ZnB12C2 (R-3m)

This crystal was modelled from BeB12C2 (R-3m) by replacing Be by Zn.

How was it computed?
PBEsol: plane-wave DFT (GPAW), gave the structure
PET-OMAD-S: machine-learned potential, relaxed for itself

Computing times, on virtual CPUs of a shared server
Method | k-points | One run
PBEsol (GPAW) | 8×8×8 | 4.4 min on 2 CPUs
PET-OMAD-S | n/a | under 1 s on 1 CPU
One run is the wall time to compute the 15-atom cell from scratch, at fixed geometry with those k-points, plus any analysis of its bands, orbitals and charges, which differs between methods.

A machine-learned potential finds that this structure, once disturbed, distorts and gains at least 23 meV per atom. The formation energy's elemental references include diamond-cubic C.

What does the calculation predict?
Formation energy (eV/atom): PBEsol gives 0.035, PET-OMAD-S gives 0.029
Volume per atom (Å³): PBEsol gives 7.68, PET-OMAD-S gives 7.71
Bulk modulus (GPa): PET-OMAD-S gives 198

It has no band gap in PBEsol.

What is known of its stability?
At 0 K, PET-OMAD-S finds no imaginary vibration at the zone centre. In PBEsol it is unstable against its elements.

Where are the atoms?
data_ZnB12C2
_symmetry_space_group_name_H-M 'R-3m'
_symmetry_Int_Tables_number 166
_cell_length_a 5.603
_cell_length_b 5.603
_cell_length_c 12.702
_cell_angle_alpha 90
_cell_angle_beta 90
_cell_angle_gamma 120
loop_
_atom_site_label
_atom_site_fract_x
_atom_site_fract_y
_atom_site_fract_z
Zn1 0 0 0.5
B1 0.1719 0.3438 0.0207
B2 0.219 0.1095 0.1124
C1 0 0 0.3535